Trigonal Pt4Ga3Si from first principles

This crystal was derived from Ni4Ga3Si (R3) by replacing Ni by Pt.

How was it computed?
VASP relaxed the cell in PBEsol, with PBE PAW potentials (Si, Ga_d, Pt), a 500 eV cutoff, Gaussian smearing of 0.1 eV. A copy was also relaxed with the machine-learned potential PET-OMat-S.

Computing times, on virtual CPUs of a shared server
Method | k-points | One run
PBEsol (VASP) | 9×9×9 | 2.3 min on 2 CPUs
r2SCAN (VASP) | 9×9×9 | 2.8 min on 8 CPUs
PET-OMat-S | n/a | under 1 s on 1 CPU
One run is the wall time to compute the 8-atom cell from scratch, at fixed geometry with those k-points, plus any analysis of its bands, orbitals and charges, which differs between methods.

The density of states is a broadened average over interpolated bands, and can be 20% or more from the value at the Fermi level itself.

Where are the atoms?
The crystal is trigonal (R3). Its primitive cell in fractional coordinates:
a, b, c = 4.885, 4.885, 4.885 Å; α, β, γ = 90.87°, 90.87°, 90.87°
Si 0.8417 0.8417 0.8417
Pt 0.1457 0.1457 0.1457
Pt 0.8432 0.3499 0.6684
Pt 0.3499 0.6684 0.8432
Pt 0.6684 0.8432 0.3499
Ga 0.1622 0.6486 0.3404
Ga 0.6486 0.3404 0.1622
Ga 0.3404 0.1622 0.6486

What does the calculation predict?
Property | Method and value
Formation energy (eV/atom) | PBEsol gives −0.632, PET-OMat-S gives −0.593
Volume per atom (Å³) | PBEsol gives 14.57, PET-OMat-S gives 15.16
Bulk modulus (GPa) | PET-OMat-S gives 169
Density of states at E_F (states/eV per atom) | PBEsol gives 0.24

It has no band gap in PBEsol.

What is known of its stability?
At 0 K, PET-OMat-S finds no imaginary vibration in a supercell of 64 atoms.